Relaxed structures: Sc4AlN5

The amount of Ge in Sc4AlN5 was varied, by putting it in place of one N atom (site 3 of 3) in cells of 20 and 10 atoms. In each cell the atoms and the lattice relaxed.

Ge substituting for N (site 3 of 3) in Sc4AlN5 (Immm), 10% Ge, relaxed in PBEsol (VASP):
20
Lattice="3.29 4.4095 0 3.2862 -4.4066 0 1.645 2.2048 -8.2325" pbc="T T T"
Ge 4.823 -0.002 -8.229
Al 2.404 1.956 -8.229
Al 5.7 2.444 -8.229
N 5.031 4.405 -8.229
N 3.166 2.171 -6.45
N 6.454 2.227 -6.452
Sc 3.347 4.403 -6.471
Sc 3.145 -0.003 -6.3
Sc 4.824 2.159 -4.994
Sc 4.81 -2.171 -4.942
N 4.833 -0.005 -4.885
N 4.816 4.403 -4.914
N 3.188 -2.209 -3.341
Sc 6.455 0.034 -3.284
N 3.171 2.198 -3.313
Sc 3.179 -0.046 -3.232
Sc 4.79 2.201 -1.926
N 1.521 -0.034 -1.776
N 4.809 0.023 -1.774
Sc 1.702 2.198 -1.756

Ge substituting for N (site 3 of 3) in Sc4AlN5 (Immm), 20% Ge, relaxed in PBEsol (VASP):
10
Lattice="-3.2834 0 0 0 4.4366 0 1.6417 -2.2183 -8.733" pbc="T T T"
Al -0.188 -2.213 -8.724
Ge 1.454 0.003 -8.724
N -0.188 2.223 -6.694
Sc -0.188 0.005 -6.56
Sc -1.83 2.223 -5.251
N -1.83 0.005 -5.155
N -0.188 2.224 -3.559
Sc -0.188 0.005 -3.463
Sc -1.83 2.224 -2.154
N -1.83 0.004 -2.02
